Ru2Pt2NiAl5 (P4mm)

The starting structure is that of PtAl (Pm-3m), with 2/5 of the Pt replaced by Ru and 1/5 of the Pt replaced by Ni in one ordered arrangement.

Method
Structure relaxed by PBE in a DFT program. Relaxed separately: the machine-learned potential MACE-MPA-0.

Computing times, on virtual CPUs of a shared Intel Xeon (Granite Rapids) server
Method | k-points | One run
PBE | 10×10×2 | 66 s on 1 CPU
r2SCAN | 10×10×2 | 47 s on 1 CPU
MACE-MPA-0 | n/a | under 1 s on 1 CPU
One run is the wall time to compute the 10-atom cell from scratch, at fixed geometry with those k-points, plus any analysis of its bands, orbitals and charges, which differs between methods.

The density of states is a broadened average over interpolated bands, and can be 20% or more from the value at the Fermi level itself. The properties listed below are for a state with no moment on Ni.

Properties
Formation energy (eV/atom): PBE gives −0.786, MACE-MPA-0 gives −0.800
Volume per atom (Å³): PBE gives 13.75, MACE-MPA-0 gives 13.67
Bulk modulus (GPa): PBE gives 186, MACE-MPA-0 gives 192
Density of states at E_F (states/eV per atom): PBE gives 0.39
Shear modulus (GPa): PBE gives 82, MACE-MPA-0 gives 67
Highest phonon at Γ (cm⁻¹): PBE gives 373, MACE-MPA-0 gives 352

It has no band gap in PBE.

Stability
At 0 K, PBE finds no imaginary vibration at the zone centre.

Structure
The crystal is tetragonal (P4mm). Its primitive cell in fractional coordinates:
a, b, c = 3.076, 3.076, 14.527 Å; α, β, γ = 90°, 90°, 90°
Al 0 0 0.0112
Al 0 0 0.2
Al 0 0 0.3956
Al 0 0 0.5903
Al 0 0 0.8028
Ni 0.5 0.5 0.0978
Ru 0.5 0.5 0.2929
Ru 0.5 0.5 0.4992
Pt 0.5 0.5 0.7038
Pt 0.5 0.5 0.9064